Relaxed structures: In2Ga3PAs4

In In2Ga3PAs4, one Ga atom in 9 (site 2 of 3) was replaced by Si, Fe or Sn. All runs used one cell of 30 atoms, in which the atoms and the lattice relaxed.

In2Ga3PAs4 (Cm), relaxed in r2SCAN (VASP):
{"group": "Cm", "cell": {"a": 7.107, "b": 4.105, "c": 16.941, "beta": 98.04}, "sites": [["As", "2a", 0.0502, 0.5, 0.6512], ["As", "2a", 0.1535, 0, 0.4592], ["As", "2a", 0.2472, 0.5, 0.2421], ["As", "2a", 0.4481, 0.5, 0.8443], ["Ga", "2a", 0.099, 0.5, 0.7974], ["Ga", "2a", 0.2014, 0, 0.6046], ["Ga", "2a", 0.3983, 0, 0.1954], ["In", "2a", 0.0006, 0, 0.0017], ["In", "2a", 0.3, 0.5, 0.3991], ["P", "2a", 0.3517, 0, 0.055]]}

Si substituting for Ga (site 2 of 3) in In2Ga3PAs4 (Cm), 1 in 9, relaxed in r2SCAN (VASP):
30
Lattice="-6.1888 3.5584 -0.0012 6.2015 3.5805 0.0024 -2.0721 -1.1963 -16.6776" pbc="T T T"
In -4.132 2.366 -16.644
In -0.004 2.377 -16.643
In 4.132 2.386 -16.625
P -2.066 1.19 -15.76
P 2.062 1.19 -15.766
P 0.011 4.754 -15.759
Ga -2.07 1.189 -13.399
Ga 2.058 1.188 -13.4
Ga 0.007 4.752 -13.397
As -0.015 -0.008 -12.657
As -2.061 3.576 -12.65
As 2.079 3.566 -12.649
In -0.003 -0.001 -10.031
In -2.063 3.57 -10.025
In 2.073 3.568 -10.024
As -4.126 2.371 -9.044
As 0.003 2.38 -9.043
As 4.141 2.391 -8.938
Ga -4.139 2.362 -6.621
Ga -0.011 2.374 -6.62
Si 4.135 2.387 -6.564
As -2.052 1.137 -5.834
As 2.087 1.205 -5.842
As -0.028 4.793 -5.833
Ga 2.08 1.201 -3.356
Ga -2.059 1.16 -3.346
Ga -0.012 4.776 -3.345
As 0.013 0.008 -2.604
As -2.059 3.553 -2.622
As 2.06 3.579 -2.62

Si substituting for Ga (site 2 of 3) in In2Ga3PAs4 (Cm), 1 in 9, relaxed in PBEsol (VASP):
30
Lattice="-6.1739 3.5502 -0.0014 6.1863 3.5717 0.0028 -2.0678 -1.1939 -16.6307" pbc="T T T"
In -4.122 2.361 -16.594
In -0.004 2.372 -16.593
In 4.122 2.38 -16.575
P -2.061 1.187 -15.717
P 2.056 1.187 -15.723
P 0.01 4.743 -15.716
Ga -2.065 1.186 -13.361
Ga 2.052 1.185 -13.363
Ga 0.007 4.74 -13.36
As -0.015 -0.009 -12.627
As -2.057 3.567 -12.62
As 2.073 3.557 -12.619
In -0.003 -0.002 -10.009
In -2.059 3.563 -10.003
In 2.069 3.557 -10.002
As -4.116 2.365 -9.023
As 0.002 2.375 -9.022
As 4.131 2.385 -8.919
Ga -4.127 2.357 -6.603
Ga -0.01 2.369 -6.602
Si 4.123 2.381 -6.542
As -2.048 1.138 -5.814
As 2.081 1.201 -5.822
As -0.026 4.779 -5.813
Ga -2.056 1.156 -3.332
Ga 2.074 1.198 -3.34
Ga -0.015 4.764 -3.33
As 0.013 0.007 -2.593
As -2.055 3.543 -2.609
As 2.053 3.57 -2.608

Fe substituting for Ga (site 2 of 3) in In2Ga3PAs4 (Cm), 1 in 9, spin-polarized, relaxed in r2SCAN (VASP):
30
Lattice="-6.1518 3.5532 0 6.1506 3.5511 0 -2.0502 -1.1837 -16.7499" pbc="T T T"
In -4.101 2.369 -16.729
In 0 2.368 -16.729
In 4.101 2.368 -16.728
P -2.051 1.186 -15.833
P 2.049 1.183 -15.833
P 0 4.735 -15.833
Ga -2.05 1.184 -13.479
Ga 2.05 1.184 -13.48
Ga -0.001 4.736 -13.479
As -0.003 -0.002 -12.695
As 2.052 3.55 -12.695
As -2.051 3.556 -12.695
In -0.014 -0.008 -10.06
In 2.061 3.544 -10.06
In -2.052 3.567 -10.06
As -4.103 2.368 -9.056
As -0.002 2.367 -9.056
As 4.098 2.366 -8.977
Ga -4.101 2.37 -6.609
Ga 0.001 2.367 -6.609
Fe 4.101 2.368 -6.588
As -2.05 1.17 -5.862
As 2.063 1.191 -5.861
As -0.013 4.744 -5.862
Ga -2.05 1.189 -3.406
Ga 2.05 1.183 -3.406
Ga 0.004 4.735 -3.406
As -0.002 -0.001 -2.616
As -2.05 3.556 -2.617
As 2.053 3.551 -2.617

Fe substituting for Ga (site 2 of 3) in In2Ga3PAs4 (Cm), 1 in 9, spin-polarized, relaxed in PBEsol (VASP) (doubtful):
30
Lattice="-6.1251 3.5394 0.0011 6.1225 3.5348 -0.0022 -2.0363 -1.1757 -16.6503" pbc="T T T"
In -2.035 -1.175 -16.635
In -4.08 2.358 -16.642
In 0 2.362 -16.643
P 2.042 1.179 -15.753
P -2.039 1.184 -15.744
P 0.003 4.716 -15.745
Ga -2.038 1.183 -13.394
Ga 2.043 1.18 -13.401
Ga 0.003 4.718 -13.395
As -0.001 -0.001 -12.618
As -2.041 3.546 -12.619
As 2.048 3.534 -12.62
In -0.018 -0.011 -9.989
In 2.065 3.524 -9.992
In -2.041 3.566 -9.991
As -4.081 2.359 -8.982
As 0 2.36 -8.983
As 4.083 2.358 -8.867
Fe 4.087 2.36 -6.556
Ga -4.077 2.364 -6.525
Ga 0.006 2.362 -6.527
As -2.036 1.078 -5.856
As 2.136 1.233 -5.853
As -0.087 4.772 -5.857
Ga -2.042 1.169 -3.401
Ga 2.047 1.182 -3.4
Ga -0.011 4.721 -3.402
As 0.002 0.001 -2.612
As -2.043 3.532 -2.619
As 2.034 3.539 -2.62

Sn substituting for Ga (site 2 of 3) in In2Ga3PAs4 (Cm), 1 in 9, relaxed in r2SCAN (VASP):
30
Lattice="-6.2348 3.5957 -0.0006 6.2383 3.6017 0.0012 -2.082 -1.202 -16.7775" pbc="T T T"
In -4.159 2.401 -16.719
In 0.004 2.395 -16.718
In 4.151 2.397 -16.72
P -2.08 1.196 -15.867
P 2.079 1.2 -15.851
P -0.001 4.798 -15.867
Ga -2.084 1.196 -13.498
Ga 2.077 1.199 -13.487
Ga -0.003 4.795 -13.498
As -0.002 -0.001 -12.761
As -2.079 3.591 -12.759
As 2.074 3.602 -12.759
In 0.03 0.017 -10.133
In -2.078 3.559 -10.132
In 2.046 3.618 -10.131
As 4.158 2.401 -9.216
As -4.158 2.397 -9.097
As 0 2.399 -9.096
Ga -4.156 2.394 -6.657
Ga -0.001 2.401 -6.656
Sn 4.156 2.399 -6.597
As 1.94 1.12 -5.804
As -2.075 1.354 -5.805
As 0.139 4.723 -5.805
Ga -2.077 1.217 -3.324
Ga 2.064 1.192 -3.322
Ga 0.019 4.79 -3.323
As -0.011 -0.006 -2.599
As -2.076 3.611 -2.599
As 2.093 3.594 -2.598

Sn substituting for Ga (site 2 of 3) in In2Ga3PAs4 (Cm), 1 in 9, relaxed in PBEsol (VASP):
30
Lattice="-6.2172 3.5841 -0.0007 6.2219 3.5922 0.0015 -2.077 -1.1991 -16.7312" pbc="T T T"
In -4.147 2.395 -16.668
In 0.005 2.387 -16.668
In 4.139 2.39 -16.671
P -2.074 1.192 -15.826
P 2.074 1.197 -15.806
P 0 4.784 -15.826
Ga -2.077 1.191 -13.464
Ga -0.002 4.783 -13.463
Ga 2.073 1.197 -13.448
As -0.002 -0.001 -12.731
As -2.071 3.58 -12.73
As 2.07 3.593 -12.73
In 0.029 0.017 -10.111
In -2.072 3.548 -10.11
In 2.041 3.608 -10.109
As 4.147 2.394 -9.198
As -4.146 2.389 -9.077
As 0.001 2.391 -9.076
Ga -4.146 2.386 -6.641
Ga -0.003 2.393 -6.64
Sn 4.144 2.393 -6.579
As 1.935 1.117 -5.783
As -2.07 1.348 -5.783
As 0.137 4.71 -5.782
Ga -2.073 1.212 -3.306
Ga 2.058 1.188 -3.306
Ga 0.018 4.775 -3.305
As -0.011 -0.006 -2.587
As -2.07 3.6 -2.586
As 2.087 3.584 -2.585
